Relaxed structures: NiZnAs2Te2

Films of NiZnAs2Te2 were cut with (100) or (110) faces. Each has the bulk's composition, and bare surfaces. Indices refer to the conventional cell of the ordered crystal (Pmn21). The in-plane lattice was held at the bulk's, and all atoms relaxed.

NiZnAs2Te2 (Pmn21), relaxed in LDA (CP2K):
{"group": "Pmn2_1", "cell": {"a": 4.326, "b": 12.352, "c": 5.398}, "sites": [["As", "2a", 0, 0.29, 0.1246], ["As", "2a", 0, 0.7509, 0.4025], ["Ni", "2a", 0, 0.4228, 0.3914], ["Te", "2a", 0, 0.0918, 0.3521], ["Te", "2a", 0, 0.5784, 0.1056], ["Zn", "2a", 0, 0.9029, 0.1238]]}

The (100) surface of NiZnAs2Te2 (Pmn21), 8.7 Å film, relaxed in PBEsol (VASP):
24
Lattice="12.4203 0 0 0 5.4193 0 0 0 19.5348" pbc="T T F"
Te 4.707 3.271 6.391
As 2.792 5.127 6.54
Te 10.616 4.637 6.981
As 7.524 2.902 7.343
Zn 0.71 4.143 7.285
Ni 5.751 1.768 8.343
Ni 5.906 4.331 8.344
As 4.029 0.286 8.53
Te 1.149 1.958 8.533
As 9.592 2.793 8.709
Zn 11.227 0.892 8.924
Te 7.629 0.408 9.25
Te 4.791 3.118 10.284
Zn 1.193 3.601 10.611
As 2.829 0.084 10.826
As 8.391 2.996 11.004
Te 11.272 4.668 11.001
Ni 6.514 1.621 11.191
Ni 6.669 4.478 11.192
As 4.897 0.192 12.191
Zn 11.71 1.433 12.249
Te 1.804 1.928 12.554
As 9.628 2.417 12.994
Te 7.713 0.561 13.144

The (100) surface of NiZnAs2Te2 (Pmn21), 8.7 Å film, relaxed in LDA (CP2K):
24
Lattice="12.3522 0 0 0 5.3965 0 0 0 19.5348" pbc="T T F"
Te 4.655 3.231 6.406
As 2.781 5.126 6.567
Te 10.581 4.631 6.987
Zn 0.72 4.129 7.289
As 7.481 2.887 7.359
Ni 5.718 1.765 8.369
Ni 5.865 4.287 8.367
As 4.021 0.277 8.55
Te 1.15 1.965 8.55
As 9.545 2.784 8.72
Zn 11.172 0.907 8.918
Te 7.605 0.39 9.221
Te 4.747 3.088 10.314
Zn 1.18 3.605 10.617
As 2.807 0.086 10.814
As 8.332 2.976 10.985
Te 11.202 4.663 10.985
Ni 6.487 1.589 11.168
Ni 6.634 4.463 11.166
As 4.871 0.189 12.176
Zn 11.633 1.431 12.246
Te 1.772 1.932 12.548
As 9.572 2.428 12.967
Te 7.698 0.533 13.129

The (110) surface of NiZnAs2Te2 (Pmn21), 8.2 Å film, relaxed in PBEsol (VASP):
24
Lattice="5.4193 0 0 0 13.1622 0 0 0 20.8878" pbc="T T F"
Te 4.015 1.669 7.052
As 1.385 10.486 7.533
Te 0.903 6.591 7.684
As 2.392 3.911 7.812
Zn 3.013 12.48 7.977
Zn 0.59 2.406 8.657
As 4.99 11.228 8.864
Ni 1.247 8.673 9.057
Te 3.645 8.874 9.35
As 3.386 5.177 9.718
Ni 5.009 6.852 9.69
Te 1.941 0.461 10.06
Te 4.651 3.144 10.828
Ni 2.3 9.915 11.198
As 0.676 11.59 11.169
Te 0.935 7.893 11.538
Ni 3.956 8.094 11.831
As 2.281 5.539 12.024
Zn 3.3 1.199 12.231
Zn 0.303 4.287 12.911
As 5.102 12.856 13.076
Te 3.613 10.176 13.204
As 4.094 6.281 13.354
Te 1.305 1.936 13.836
